CoPtPd (P3m1)

This crystal was derived from CoPtNi (P3m1; itself made from Ni by substitution) by replacing Ni by Pd.

The geometry is from PBEsol (VASP, 500 eV cutoff) under symmetry constraints. Single-point runs followed with r2SCAN (VASP). Values from the machine-learned potential PET-OMat-S follow a separate relaxation.

Computing times, on virtual CPUs of a shared server
Method | k-points | One run
PBEsol (VASP) | 17×17×6 | 3.5 min on 2 CPUs
r2SCAN (VASP) | 17×17×6 | 25 min on 2 CPUs
PET-OMat-S | n/a | under 1 s on 1 CPU
One run is the wall time to compute the 3-atom cell from scratch, at fixed geometry with those k-points, plus any analysis of its bands, orbitals and charges, which differs between methods.

The density of states is a broadened average over interpolated bands, and can be 20% or more from the value at the Fermi level itself. The Fermi velocity is from interpolated bands, which at times puts it 10 to 20% too low. The spins were started parallel, and another order may lie lower.

The crystal is trigonal (P3m1). Its primitive cell in POSCAR format:
CoPtPd
1.0
2.6915 0 0
-1.3458 2.3309 0
0 0 6.4902
Co Pd Pt
1 1 1
Direct
0.6667 0.3333 0.3324
0 0 0.0158
0.3333 0.6667 0.6518

At 0 K, PET-OMat-S finds no imaginary vibration in a supercell of 48 atoms.

Property | Method and value
Spin moment per atom (μB) | PBEsol gives 0.85, r2SCAN gives 0.89
Volume per atom (Å³) | PBEsol gives 13.57, PET-OMat-S gives 14.18
Bulk modulus (GPa) | PET-OMat-S gives 187
Density of states at E_F (states/eV per atom) | PBEsol gives 1.05, r2SCAN gives 0.88
Mean Fermi velocity (10⁵ m/s) | PBEsol gives 3.8, r2SCAN gives 4.2

It has no band gap in PBEsol, and the states at the Fermi level are mainly Co d, Pd d and Pt d. The force field EAM disagrees on the bulk modulus, giving 239 GPa.